YTiAg4 (Cmmm)

This crystal was modelled from YScAg4 (Cmmm) by replacing Sc by Ti.

Structure relaxed by r2SCAN in our DFT code. Also run on that structure: the hybrid HSE06 (our DFT code).

Computing times, on virtual CPUs of a shared AMD EPYC server
Method | k-points | One run
r2SCAN (our DFT code) | 8×8×7 | 1.8 min on 1 CPU
r2SCAN+SOC (VASP) | 8×8×7 | not given
SCAN (VASP) | 8×8×7 | not given
HSE06 (our DFT code) | 7×7×6 | 53 s on 8 CPUs
HSE12s (our DFT code) | 7×7×6 | 63 s on 8 CPUs
PBEsol+DMFT (w2dynamics) | 6×8×8 | not given
One run is the wall time to compute the 6-atom cell from scratch, at fixed geometry with those k-points, plus any analysis of its bands, orbitals and charges, which differs between methods. DMFT's k-points and times are for primitive cells, which can have fewer atoms, and one run covers its bands and all the iterations of its loop.

r2SCAN tends to overstate a metal's moments. The plasma energy is the unscreened one, from the bands' slopes on the Fermi surface, which was sampled on a fine grid of its own, and not on the k-mesh. It is not the plasmon's energy, which is shifted by transitions between bands. Among metals that have been measured, Drude fits to optical data mostly come within 10% of such values for simple and noble metals. They are up to about 40% lower for transition metals and their compounds, and lower still for strongly correlated ones. The mean over directions is a root mean square. HSE06 tends to make a metal's bands too wide and its moments too large, so a GGA is often nearer to measurement. Bulk YTiAg4 was computed with parallel spins. At its relaxed geometry under PBEsol, the lower of two antiparallel starts ends within 15 meV per magnetic atom, so the true order is left open. That test may not hold for r2SCAN, which finds much larger moments.

Formation energy (eV/atom): r2SCAN gives −0.110
Spin moment per atom (μB): r2SCAN gives 0.21, HSE06 gives 0.19
Volume per atom (Å³): r2SCAN gives 19.18
Drude plasma energy (mean over directions), in eV: r2SCAN gives 3.53

It has no band gap in r2SCAN, and the states at the Fermi level are mainly Ti d and Y d. It has none in HSE06 or HSE12s either. r2SCAN-L in the program VASP has no result, as it failed a test of convergence. Dynamical mean-field theory (PBEsol+DMFT in w2dynamics; U = 3.7 eV and J = 0.57 eV on Ti d) describes the paramagnet at 600 K. Such results depend on U and J. The paramagnet is a metal whose quasiparticles are damped, so its mass enhancement is rough. It has a mass enhancement of 1.8 and unscreened d moments of up to 0.9 μB.

At 0 K, the machine-learned potential PET-OMat-S finds a vibration that is very soft or unstable.

The crystal is orthorhombic (Cmmm). Its primitive cell in POSCAR format:
YTiAg4
1.0
2.5319 -4.5255 0
2.5319 4.5255 0
0 0 5.0215
Ti Y Ag
1 1 4
Direct
0.5 0.5 0.5
0 0 0
0.6651 0.3349 0
0.3349 0.6651 0
0.8228 0.1772 0.5
0.1772 0.8228 0.5